CaAg2Cu4 (I4/mmm)

This crystal was modelled from CaMg2Cu4 (I4/mmm) by replacing Mg by Ag.

We optimised the atoms and lattice with plane-wave r2SCAN in our DFT code, keeping the symmetry. For comparison we relaxed it with PBEsol (our DFT code), the machine-learned potential PET-OMAD-S and LDA (VASP).

Computing times, on virtual CPUs of a shared AMD EPYC server
Method | k-points | One run
r2SCAN (our DFT code) | 9×9×9 | 70 s on 1 CPU
PBEsol (our DFT code) | 9×9×9 | 50 s on 1 CPU
LDA (VASP) | 9×9×9 | not given
r2SCAN+D4 (VASP) | 9×9×9 | not given
r2SCAN-L (VASP) | 9×9×9 | not given
HSE06 (our DFT code) | 7×7×7 | 58 s on 6 CPUs
PET-OMAD-S | n/a | under 1 s on 1 CPU
One run is the wall time to compute the 7-atom cell from scratch, at fixed geometry with those k-points, plus any analysis of its bands, orbitals and charges, which differs between methods.

The density of states is a broadened average over interpolated bands, and can be 20% or more from the value at the Fermi level itself.

The crystal is tetragonal (I4/mmm). Its primitive cell in extended XYZ format, in Å:
7
Lattice="-3.2594 3.2594 2.6457 3.2594 -3.2594 2.6457 3.2594 3.2594 -2.6457" pbc="T T T"
Ag 0 3.259 1.323
Ag 3.259 0 1.323
Ca 0 0 0
Cu 2.053 2.053 0
Cu 1.207 1.207 2.646
Cu 1.207 -1.207 2.646
Cu -1.207 1.207 2.646

Property | Method and value
Formation energy (eV/atom) | r2SCAN gives 0.013, PBEsol gives 0.002, PET-OMAD-S gives −0.003, LDA gives −0.013
Volume per atom (Å³) | r2SCAN gives 16.06, PBEsol gives 15.67, PET-OMAD-S gives 15.62, LDA gives 15.09
Density of states at E_F (states/eV per atom) | r2SCAN gives 0.32, PBEsol gives 0.35, LDA gives 0.35
Highest phonon at Γ (cm⁻¹) | PBEsol gives 264, PET-OMAD-S gives 265

It has no band gap in r2SCAN. It has none in HSE06 either.

At 0 K, PBEsol finds an imaginary vibration in a supercell of 56 atoms, which may only come from too few k-points.